Tetragonal GdFe4Zn4Al4 from first principles

The starting structure is that of HfFe4Al8 (I4/mmm), with Hf replaced by Gd, and the Al on one of its sites replaced by Zn.

VASP relaxed the atoms and the lattice in PBE+U, with PBE PAW potentials (Al, Fe_pv, Zn, Gd), a 520 eV cutoff, Gaussian smearing of 0.1 eV, U = 6 eV on Gd f and 6×6×6 k-points along the computed cell's own vectors. The spins are collinear and spin–orbit coupling is left out, so no moment has an orbital part. An atom's moment is the part within a sphere round it, so the atoms' moments needn't add up to the cell's. In a test, such moments on V to Ni lay typically 0.2 to 0.4 μB from measured ordered moments. In a test, a search of spin orders like the one below ended with antiparallel spins for three in four known antiferromagnets, and with parallel ones for seven in eight ferromagnets.

Computing times, on virtual CPUs of a shared server
Method | k-points | Work | Runs | Total CPU time
PBE+U (VASP) | 6×6×6 | 1 cell of 13 atoms, relaxed | 6 | 8.2 h
A total includes any relaxation, mostly from another method's geometry, and further runs for band edges, spin states, other properties or references, whose cells and meshes can differ.

The PBE+U formation energy is against the pure elements, each relaxed by the same method, and has no fitted corrections. In a test on known compounds, such values lay typically 0.05 eV per atom from measured enthalpies, and over 0.18 in one case of ten. It doesn't show whether the crystal is stable against other compounds.

The crystal is tetragonal, I4/mmm (No. 139), with a = 8.774 Å, c = 4.989 Å. These and the sites are of the conventional cell, and the computed one has 13 atoms.

Element | Site | Position | Spin moment in PBE+U (μB)
Al | 8i | 0, 0.3399, 0 | 0.02
Fe | 8f | 1/4, 1/4, 1/4 | −1.85
Zn | 8j | 0, 0.2236, 1/2 | 0.04
Gd | 2a | 0, 0, 0 | 6.97

Net spin moment of the 13-atom cell: PBE+U gives 0.46 μB
Formation energy: PBE+U gives −0.245 eV/atom
Volume: PBE+U gives 14.77 Å³ per atom

In PBE+U the state given has antiparallel spins that don't cancel, and no gap or one of under 0.1 eV. Its spins started with sizes of 3 μB on Fe and 7 μB on Gd. The crystal was first relaxed from a start with the spin of Gd opposed to those of the 3d metals, and two other patterns of signs were then tried at that geometry. The first state is the one given. The nearest other had parallel spins, with a net moment of 13.93 μB for this cell, and lay 14 meV per atom of Fe or Gd above it. An order that wasn't tried may lie lower. The relaxation kept the symmetry of the atoms and their starting spins. Any distortions of under 0.02 Å were then averaged out.